Relaxed structures: Sr5Pd2In

In Sr5Pd2In, one Sr atom in 20 (3-fold site) was replaced by Ca, Ba or La. All runs used one cell of 32 atoms, in which the atoms and the lattice relaxed.

Sr5Pd2In (Fmmm), relaxed in r2SCAN:
{"group": "Fmmm", "cell": {"a": 11.839, "b": 11.844, "c": 15.43}, "sites": [["In", "8f", 0.25, 0.25, 0.25], ["Pd", "8g", 0.1191, 0, 0], ["Pd", "8h", 0, 0.1192, 0.5], ["Sr", "8e", 0.25, 0.25, 0], ["Sr", "16m", 0, 0.1702, 0.136], ["Sr", "16n", 0.1702, 0, 0.364]]}

Sr5Pd2In (Fmmm), relaxed in PBEsol:
{"group": "Fmmm", "cell": {"a": 11.685, "b": 11.689, "c": 15.17}, "sites": [["In", "8f", 0.25, 0.25, 0.25], ["Pd", "8g", 0.1204, 0, 0], ["Pd", "8h", 0, 0.1205, 0.5], ["Sr", "8e", 0.25, 0.25, 0], ["Sr", "16m", 0, 0.1693, 0.1357], ["Sr", "16n", 0.1693, 0, 0.3644]]}

Sr5Pd2In (Fmmm), relaxed in HSE06:
{"group": "Fmmm", "cell": {"a": 11.931, "b": 11.938, "c": 15.471}, "sites": [["In", "8f", 0.25, 0.25, 0.25], ["Pd", "8g", 0.1206, 0, 0], ["Pd", "8h", 0, 0.1206, 0.5], ["Sr", "8e", 0.25, 0.25, 0], ["Sr", "16m", 0, 0.1693, 0.1362], ["Sr", "16n", 0.1693, 0, 0.3639]]}

Ca substituting for Sr (3-fold site) in Sr5Pd2In (Fmmm), 1 in 20, relaxed in r2SCAN:
32
Lattice="-4.1787 4.1678 7.689 4.1678 -4.1787 7.689 8.3539 8.3539 -0.0119" pbc="T T T"
Sr 4.156 4.183 0.024
Sr 2.743 1.427 2.092
Sr 5.592 6.938 2.085
In 4.137 4.19 3.799
In 8.349 8.348 3.838
Sr 2.76 -1.413 5.61
Sr 5.594 1.421 5.589
Sr 1.42 2.761 5.585
Sr 6.914 5.588 5.585
Sr 2.728 6.901 5.569
Sr 5.589 9.762 5.583
Pd 5.191 -0.96 7.719
Pd 3.214 1.017 7.719
Pd -1.004 3.17 7.685
Pd 7.329 3.155 7.704
Sr 4.177 4.151 7.713
Sr 12.519 4.174 7.676
Pd 0.987 5.161 7.691
Pd 9.337 5.164 7.678
Pd 5.165 7.345 7.676
Sr 8.348 8.346 7.676
Pd 3.172 9.338 7.676
Ca 5.613 1.439 9.722
Sr 2.784 -1.389 9.796
Sr 1.421 2.738 9.781
Sr 6.932 5.587 9.774
Sr 2.75 6.923 9.766
Sr 5.591 9.765 9.773
In 4.184 4.131 11.488
In 8.343 8.343 11.527
Sr 2.755 1.415 13.274
Sr 5.582 6.909 13.274

Ca substituting for Sr (3-fold site) in Sr5Pd2In (Fmmm), 1 in 20, relaxed in PBEsol:
32
Lattice="-4.1301 4.1138 7.5568 4.1138 -4.1301 7.5568 8.2469 8.2469 -0.0176" pbc="T T T"
Sr 4.11 4.127 0.013
Sr 8.244 8.246 -0.014
Sr 5.511 6.855 2.04
Sr 2.72 1.4 2.051
In 4.079 4.135 3.731
In 8.241 8.239 3.767
Sr 2.731 -1.391 5.52
Sr 5.513 1.391 5.492
Sr 1.389 2.729 5.496
Sr 6.834 5.506 5.49
Sr 2.699 6.821 5.473
Sr 5.505 9.627 5.487
Pd 9.23 5.108 7.544
Pd 5.107 7.238 7.54
Sr 8.238 8.236 7.543
Pd 3.116 9.228 7.54
Pd 5.133 -0.966 7.582
Pd 3.156 1.011 7.582
Pd -1.007 3.115 7.554
Pd 7.224 3.102 7.564
Sr 4.118 4.102 7.569
Pd 0.984 5.106 7.558
Ca 5.53 1.408 9.532
Sr 2.754 -1.368 9.625
Sr 1.391 2.712 9.608
Sr 6.847 5.503 9.597
Sr 2.719 6.841 9.593
Sr 5.506 9.628 9.596
In 4.127 4.071 11.288
In 8.231 8.233 11.323
Sr 5.497 6.826 13.047
Sr 2.721 1.381 13.053

Ca substituting for Sr (3-fold site) in Sr5Pd2In (Fmmm), 1 in 20, relaxed in HSE06:
32
Lattice="-4.2131 4.2011 7.707 4.2011 -4.2131 7.707 8.4218 8.4218 -0.0129" pbc="T T T"
Sr 4.191 4.216 0.023
Sr 2.774 1.428 2.1
Sr 5.631 7.002 2.092
In 4.171 4.222 3.808
In 8.416 8.415 3.847
Sr 2.791 -1.416 5.619
Sr 5.631 1.423 5.6
Sr 1.423 2.789 5.596
Sr 6.978 5.625 5.594
Sr 2.757 6.964 5.579
Sr 5.625 9.832 5.591
Pd 5.244 -0.982 7.737
Pd 3.226 1.037 7.737
Pd -1.026 3.182 7.703
Pd 7.377 3.17 7.72
Sr 4.21 4.185 7.73
Sr 12.621 4.208 7.692
Pd 1.008 5.215 7.709
Pd 9.428 5.22 7.694
Pd 5.219 7.391 7.693
Sr 8.415 8.414 7.692
Pd 3.184 9.426 7.693
Ca 5.651 1.444 9.748
Sr 2.815 -1.392 9.822
Sr 1.422 2.768 9.807
Sr 6.996 5.625 9.799
Sr 2.78 6.987 9.792
Sr 5.629 9.836 9.797
In 4.216 4.165 11.515
In 8.409 8.41 11.554
Sr 2.784 1.417 13.303
Sr 5.619 6.972 13.301

Ba substituting for Sr (3-fold site) in Sr5Pd2In (Fmmm), 1 in 20, relaxed in r2SCAN:
32
Lattice="-4.1955 4.2077 7.7386 4.2077 -4.1955 7.7386 8.3822 8.3822 0.0132" pbc="T T T"
Sr 0.001 0 0.002
Sr 2.78 1.413 2.104
Sr 5.627 6.95 2.117
In 0.008 0.011 3.864
In 4.234 4.182 3.911
Sr 2.764 -1.438 5.628
Sr 5.628 1.427 5.639
Sr 1.433 2.759 5.646
Sr 6.974 5.626 5.65
Sr 2.784 6.985 5.65
Sr 5.627 9.829 5.651
Pd 5.188 -1.032 7.719
Sr 0.006 0.007 7.741
Pd 3.17 0.987 7.719
Pd -0.992 3.209 7.738
Sr 4.191 4.217 7.723
Pd 1.005 5.207 7.73
Sr 0.015 8.393 7.723
Pd 7.401 3.199 7.751
Pd 9.387 5.186 7.755
Pd 5.197 7.398 7.751
Pd 3.197 9.399 7.751
Sr 2.739 -1.462 9.829
Sr 1.419 2.786 9.842
Ba 5.604 1.402 9.86
Sr 6.956 5.633 9.856
Sr 2.768 6.97 9.854
Sr 5.624 9.825 9.851
In 0.017 0.014 11.603
In 4.188 4.24 11.649
Sr 2.765 1.439 13.385
Sr 5.632 6.98 13.388

Ba substituting for Sr (3-fold site) in Sr5Pd2In (Fmmm), 1 in 20, relaxed in PBEsol:
32
Lattice="-4.1367 4.1524 7.6026 4.1524 -4.1367 7.6026 8.2748 8.2748 0.0169" pbc="T T T"
Sr 2.748 1.389 2.062
Sr 5.547 6.873 2.076
In 0.007 0.011 3.798
In 4.18 4.131 3.839
Sr 2.738 -1.406 5.534
Sr 5.546 1.402 5.547
Sr 1.409 2.737 5.553
Sr 6.892 5.546 5.557
Sr 2.757 6.902 5.559
Sr 5.549 9.693 5.56
Pd 5.138 -1.019 7.59
Sr 0.006 0.009 7.6
Pd 3.125 0.994 7.59
Pd 7.289 3.145 7.62
Pd -0.99 3.154 7.603
Sr -4.136 4.151 7.6
Sr 4.143 4.158 7.597
Pd 9.278 5.133 7.618
Pd 1.007 5.151 7.597
Pd 5.146 7.291 7.616
Sr 0.013 8.287 7.597
Pd 3.146 9.29 7.616
Sr 2.717 -1.427 9.649
Ba 5.527 1.383 9.692
Sr 1.397 2.756 9.664
Sr 6.881 5.555 9.678
Sr 2.745 6.889 9.672
Sr 5.545 9.69 9.677
In 0.019 0.015 11.401
In 4.139 4.188 11.441
Sr 2.745 1.417 13.155
Sr 5.554 6.9 13.16

Ba substituting for Sr (3-fold site) in Sr5Pd2In (Fmmm), 1 in 20, relaxed in HSE06:
32
Lattice="-4.2295 4.2416 7.7565 4.2416 -4.2295 7.7565 8.4495 8.4495 0.0131" pbc="T T T"
Sr 0 -0.001 0.003
Sr 2.809 1.419 2.112
Sr 5.661 7.015 2.125
In 0.008 0.011 3.873
In 4.266 4.218 3.917
Sr 2.793 -1.442 5.637
Sr 5.667 1.431 5.648
Sr 1.436 2.79 5.657
Sr 7.037 5.661 5.658
Sr 2.814 7.049 5.662
Sr 5.664 9.9 5.663
Pd 5.244 -1.051 7.737
Pd 3.184 1.009 7.737
Sr 4.226 4.25 7.741
Pd 1.026 5.262 7.75
Sr 0.014 8.462 7.741
Sr 0.005 0.006 7.759
Pd -1.015 3.221 7.757
Pd 7.446 3.21 7.768
Pd 9.476 5.241 7.771
Pd 5.253 7.444 7.769
Pd 3.208 9.489 7.769
Sr 2.77 -1.465 9.853
Ba 5.641 1.405 9.889
Sr 1.425 2.815 9.869
Sr 7.021 5.667 9.882
Sr 2.798 7.033 9.88
Sr 5.66 9.896 9.877
In 0.017 0.014 11.63
In 4.224 4.272 11.674
Sr 2.796 1.442 13.413
Sr 5.667 7.043 13.415

La substituting for Sr (3-fold site) in Sr5Pd2In (Fmmm), 1 in 20, relaxed in r2SCAN:
32
Lattice="-4.2074 4.1782 7.6979 4.1782 -4.2074 7.6979 8.3537 8.3537 -0.0318" pbc="T T T"
Sr 8.35 8.342 -0.015
Sr 2.757 1.417 2.089
Sr 5.595 6.924 2.079
In 4.109 4.202 3.761
In 0.001 -0.013 3.879
Sr 2.736 6.929 5.54
Sr 2.746 -1.447 5.631
Sr 5.6 1.408 5.557
Sr 1.396 2.762 5.579
Sr 6.918 5.577 5.587
Sr 5.579 9.772 5.59
Pd -1.017 3.176 7.695
Sr 4.132 4.2 7.656
Pd 9.303 5.111 7.691
Pd 0.976 5.169 7.674
Pd 5.157 7.352 7.669
Sr 0.007 8.325 7.656
Sr 8.328 8.336 7.683
Pd 3.159 9.349 7.669
Pd 5.224 -0.95 7.757
Pd 3.243 1.032 7.757
Pd 7.269 3.076 7.785
La 5.603 1.41 9.628
Sr 2.744 -1.449 9.82
Sr 1.402 2.743 9.787
Sr 6.909 5.581 9.777
Sr 2.739 6.932 9.766
Sr 5.576 9.769 9.779
In 4.187 4.095 11.459
In -0.027 -0.013 11.577
Sr 2.748 1.382 13.277
Sr 5.562 6.904 13.285

La substituting for Sr (3-fold site) in Sr5Pd2In (Fmmm), 1 in 20, relaxed in PBEsol:
32
Lattice="-4.1516 4.1248 7.5635 4.1248 -4.1516 7.5635 8.2426 8.2426 -0.029" pbc="T T T"
Sr 8.239 8.231 -0.015
Sr 5.514 6.84 2.041
Sr 2.729 1.389 2.05
In 4.052 4.146 3.694
In 0.003 -0.014 3.81
Sr 2.716 -1.422 5.539
Sr 5.519 1.381 5.466
Sr 1.37 2.734 5.485
Sr 6.833 5.493 5.494
Sr 2.706 6.845 5.452
Sr 5.497 9.635 5.494
Sr 4.08 4.144 7.526
Pd 0.972 5.11 7.544
Pd 5.098 7.245 7.537
Sr 0.005 8.218 7.526
Sr 8.218 8.225 7.548
Pd 3.107 9.237 7.537
Pd 5.17 -0.945 7.627
Pd 3.194 1.032 7.627
Pd 7.169 3.031 7.647
Pd -1.014 3.124 7.558
Pd 9.193 5.055 7.557
La 5.523 1.385 9.461
Sr 2.72 -1.418 9.642
Sr 1.375 2.716 9.614
Sr 6.827 5.5 9.604
Sr 2.71 6.849 9.595
Sr 5.496 9.634 9.604
In 4.133 4.039 11.258
In -0.027 -0.011 11.374
Sr 2.72 1.357 13.049
Sr 5.48 6.82 13.058

La substituting for Sr (3-fold site) in Sr5Pd2In (Fmmm), 1 in 20, relaxed in HSE06:
32
Lattice="-4.2369 4.2069 7.7202 4.2069 -4.2369 7.7202 8.4206 8.4206 -0.0325" pbc="T T T"
Sr 8.416 8.409 -0.015
Sr 2.785 1.425 2.096
Sr 5.628 6.986 2.084
In 4.134 4.24 3.765
In 0.001 -0.014 3.889
Sr 2.773 -1.449 5.641
Sr 5.636 1.414 5.574
Sr 1.398 2.79 5.592
Sr 6.978 5.616 5.598
Sr 2.768 6.99 5.56
Sr 5.618 9.84 5.605
Pd -1.036 3.186 7.717
Sr 4.168 4.227 7.677
Pd 0.997 5.219 7.697
Pd 9.393 5.171 7.708
Pd 5.212 7.395 7.693
Sr 0.005 8.39 7.677
Sr 8.394 8.401 7.706
Pd 3.173 9.434 7.693
Pd 5.272 -0.955 7.784
Pd 3.267 1.05 7.784
Pd 7.311 3.089 7.808
La 5.641 1.419 9.672
Sr 1.41 2.77 9.816
Sr 6.971 5.613 9.804
Sr 2.768 6.99 9.795
Sr 5.614 9.836 9.809
Sr 2.776 -1.446 9.853
In 4.225 4.119 11.485
In -0.029 -0.014 11.609
Sr 2.775 1.383 13.312
Sr 5.601 6.963 13.318
